Relaxed structures: Li2Pd2PtSN8

Shear strain was applied to Li2Pd2PtSN8 between [010] and [001]. The strain is the decrease of the right angle between them, in hundredths of a radian. Indices refer to the conventional cell of the ordered crystal (C2/m). On the hexagonal axes of the simpler crystal in which Pt and Pd aren't told apart, [010] is of the type <11-20>. Only the atoms relaxed in the strained cells.

Li2Pd2PtSN8 (C2/m), +0.75% shear strain between [010] and [001], relaxed in PBE:
{"group": "P-1", "cell": {"a": 5.871, "b": 5.898, "c": 5.92, "alpha": 62.56, "beta": 62.32, "gamma": 62.72}, "sites": [["Li", "2i", 0.1301, 0.1162, 0.1159], ["N", "2i", 0.2541, 0.2656, 0.2685], ["N", "2i", 0.2868, 0.2908, 0.6955], ["N", "2i", 0.2893, 0.6956, 0.2909], ["N", "2i", 0.3055, 0.708, 0.7101], ["Pd", "1e", 0.5, 0.5, 0], ["Pd", "1f", 0.5, 0, 0.5], ["Pt", "1g", 0, 0.5, 0.5], ["S", "1h", 0.5, 0.5, 0.5]]}

Li2Pd2PtSN8 (C2/m), +1.5% shear strain between [010] and [001], relaxed in PBE:
{"group": "P-1", "cell": {"a": 5.871, "b": 5.888, "c": 5.93, "alpha": 62.56, "beta": 62.13, "gamma": 62.92}, "sites": [["Li", "2i", 0.1301, 0.1163, 0.1158], ["N", "2i", 0.2541, 0.2642, 0.2698], ["N", "2i", 0.2856, 0.2907, 0.6955], ["N", "2i", 0.2906, 0.6957, 0.291], ["N", "2i", 0.3055, 0.707, 0.7111], ["Pd", "1e", 0.5, 0.5, 0], ["Pd", "1f", 0.5, 0, 0.5], ["Pt", "1g", 0, 0.5, 0.5], ["S", "1h", 0.5, 0.5, 0.5]]}

Li2Pd2PtSN8 (C2/m), +2.25% shear strain between [010] and [001], relaxed in PBE:
{"group": "P-1", "cell": {"a": 5.871, "b": 5.877, "c": 5.941, "alpha": 62.56, "beta": 61.93, "gamma": 63.12}, "sites": [["Li", "2i", 0.1301, 0.1165, 0.1157], ["N", "2i", 0.2541, 0.2628, 0.2713], ["N", "2i", 0.2844, 0.2906, 0.6954], ["N", "2i", 0.2918, 0.6958, 0.291], ["N", "2i", 0.3055, 0.7059, 0.7122], ["Pd", "1e", 0.5, 0.5, 0], ["Pd", "1f", 0.5, 0, 0.5], ["Pt", "1g", 0, 0.5, 0.5], ["S", "1h", 0.5, 0.5, 0.5]]}
